Orthorhombic ScTaRu2Si2 from first principles

The starting structure is that of ZrIrSi (Pnma), with Ir replaced by Ru and Zr replaced by equal parts of Sc and Ta in one ordered arrangement.

How was it computed?
The geometry is from PBE (VASP, 450 eV cutoff) under symmetry constraints. Single-point runs followed with r2SCAN+rVV10 (VASP). Values from the machine-learned potential PET-OMat-S follow a separate relaxation.

Computing times, on virtual CPUs of a shared server
Method | k-points | One run
PBE (VASP) | 8×5×4 | 3.2 min on 2 CPUs
r2SCAN+rVV10 (VASP) | 8×5×4 | 5 min on 4 CPUs
PET-OMat-S | n/a | under 1 s on 1 CPU
One run is the wall time to compute the 12-atom cell from scratch, at fixed geometry with those k-points, plus any analysis of its bands, orbitals and charges, which differs between methods.

The density of states is a broadened average over interpolated bands, and can be 20% or more from the value at the Fermi level itself.

Where are the atoms?
The crystal is orthorhombic, Pmn21 (No. 31), with a = 4.010 Å, b = 6.304 Å, c = 7.297 Å. Its sites are Si 2a (0, 0.538, 0.621), 2a (0, 0.024, 0.878); Sc 2a (0, 0.760, 0.187); Ru 2a (0, 0.407, 0.941), 2a (0, 0.915, 0.556); Ta 2a (0, 0.264, 0.318).

What does the calculation predict?
Property | Method and value
Formation energy (eV/atom) | PBE gives −0.757, PET-OMat-S gives −0.759
Volume per atom (Å³) | PBE gives 15.37, PET-OMat-S gives 15.42
Bulk modulus (GPa) | PET-OMat-S gives 193
Density of states within 0.4 eV of E_F (states/eV per atom) | PBE gives 0.54, r2SCAN+rVV10 gives 0.44

It has no band gap in PBE, and the states at the Fermi level are mainly Ru d and Ta d.

What is known of its stability?
At 0 K, PET-OMat-S finds no imaginary vibration in a supercell of 48 atoms.